Relaxed structures: Na2MnSnSe4

In Na2MnSnSe4, every Se atom was replaced by S or Te. Each began in the structure of Na2MnSnSe4, and the atoms and the lattice relaxed within its symmetry.

Na2MnSnS4 (started in I-4), spin-polarized, relaxed in LDA (GPAW):
{"group": "P-4", "cell": {"a": 6.355, "c": 9.308}, "sites": [["Mn", "1b", 0, 0, 0.5], ["Mn", "1c", 0.5, 0.5, 0], ["Na", "1a", 0, 0, 0], ["Na", "1d", 0.5, 0.5, 0.5], ["Na", "2g", 0, 0.5, 0.2499], ["S", "4h", 0.2015, 0.2502, 0.6151], ["S", "4h", 0.2497, 0.7015, 0.8849], ["Sn", "2g", 0, 0.5, 0.75]]}

Na2MnSnTe4 (P-4), spin-polarized, relaxed in LDA (GPAW):
{"group": "P-4", "cell": {"a": 7.326, "c": 9.707}, "sites": [["Mn", "1b", 0, 0, 0.5], ["Mn", "1c", 0.5, 0.5, 0], ["Na", "1a", 0, 0, 0], ["Na", "1d", 0.5, 0.5, 0.5], ["Na", "2g", 0, 0.5, 0.2493], ["Sn", "2g", 0, 0.5, 0.7498], ["Te", "4h", 0.2049, 0.2498, 0.6052], ["Te", "4h", 0.2499, 0.7046, 0.8949]]}

Na2MnSnS4 (I-4), held on the lattice of Na2MnSnSe4, spin-polarized, relaxed in PBEsol (VASP):
{"group": "I-4", "cell": {"a": 6.831, "c": 9.643}, "sites": [["Mn", "2b", 0, 0, 0.5], ["Na", "2a", 0, 0, 0], ["Na", "2c", 0, 0.5, 0.25], ["S", "8g", 0.1804, 0.2571, 0.6142], ["Sn", "2d", 0, 0.5, 0.75]]}

Na2MnSnS4 (started in I-4), held on the lattice of Na2MnSnSe4, spin-polarized, relaxed in LDA (GPAW):
{"group": "P-4", "cell": {"a": 6.726, "c": 9.451}, "sites": [["Mn", "1b", 0, 0, 0.5], ["Mn", "1c", 0.5, 0.5, 0], ["Na", "1a", 0, 0, 0], ["Na", "1d", 0.5, 0.5, 0.5], ["Na", "2g", 0, 0.5, 0.2498], ["S", "4h", 0.1834, 0.2544, 0.6133], ["S", "4h", 0.2455, 0.6833, 0.8868], ["Sn", "2g", 0, 0.5, 0.75]]}
